Crystal record: KNa2P (R3m)

The starting structure is a calculated one from the Alexandria database (agm005121395).

How was it computed?
We optimised the atoms and lattice with plane-wave r2SCAN in VASP, keeping the symmetry. We then ran the hybrid HSE06 (VASP) on the result.

Computing times, on virtual CPUs of a shared Intel Xeon server
Method | k-points | One run
r2SCAN (VASP) | 9×9×9 | 3.3 min on 1 CPU
SCAN (VASP) | 9×9×9 | 7.5 min on 1 CPU
OFR2 (VASP) | 9×9×9 | 7.8 min on 1 CPU
r2SCAN50 (VASP) | 5×5×5 | 3.8 min on 6 CPUs
HSE06 (VASP) | 5×5×5 | 5.1 min on 6 CPUs
One run is the wall time to compute the 4-atom cell from scratch, at fixed geometry with those k-points, plus any analysis of its bands, orbitals and charges, which differs between methods.

The formation energy's elemental references include orthorhombic P. A mobility here is the drift mobility that phonons alone allow, with no impurities, defects or alloy disorder; a Hall mobility can be 0.6 to 2 times that. It is from the Boltzmann equation at the r2SCAN geometry, with bands fitted to a separate HSE06 run and spin–orbit coupling added. The phonons and couplings are PBEsol's, as the program for them takes no meta-GGA. The phonons are adjusted to match the speeds of sound and zone-centre vibrations of r2SCAN (VASP), and PBEsol's permittivity is lowered by a rule tuned to measured ones. In tests with r2SCAN the mobility was 0.7 to 1.2 times the highest measured one for the purest crystals (Si, Ge, GaAs and InP). Across 33 crystals this ratio was typically 1.3, as it was with PBEsol, and between 0.8 and 5 in four cases out of five. A change of under about 10% can be numerical.

Where are the atoms?
data_KNa2P
_symmetry_space_group_name_H-M 'R3m'
_symmetry_Int_Tables_number 160
_cell_length_a 4.929
_cell_length_b 4.929
_cell_length_c 17.219
_cell_angle_alpha 90
_cell_angle_beta 90
_cell_angle_gamma 120
loop_
_atom_site_label
_atom_site_fract_x
_atom_site_fract_y
_atom_site_fract_z
Na1 0 0 0.8131
Na2 0 0 0.534
P1 0 0 0.1959
K1 0 0 0.9991

What does the calculation predict?
Band gap (eV): r2SCAN gives 0.42, HSE06 gives 0.62
Formation energy (eV/atom): r2SCAN gives −0.386
Volume per atom (Å³): r2SCAN gives 30.19
Electron mobility at 300 K (mean over directions), in cm²/(V s): r2SCAN gives 310

In r2SCAN the gap is nearly direct; the valence edge is mainly P p; the conduction edge is mainly P s, Na s and K s. r2SCAN50 typically makes a semiconductor's gap 2.2 eV too wide. The hybrid r2SCAN50 in the program VASP disagrees on the band gap, giving 2.46 eV. PBEsol in the program Quantum ESPRESSO disagrees on the band gap, giving 0.06 eV.

What is known of its stability?
At 0 K, r2SCAN finds no imaginary vibration at the zone centre.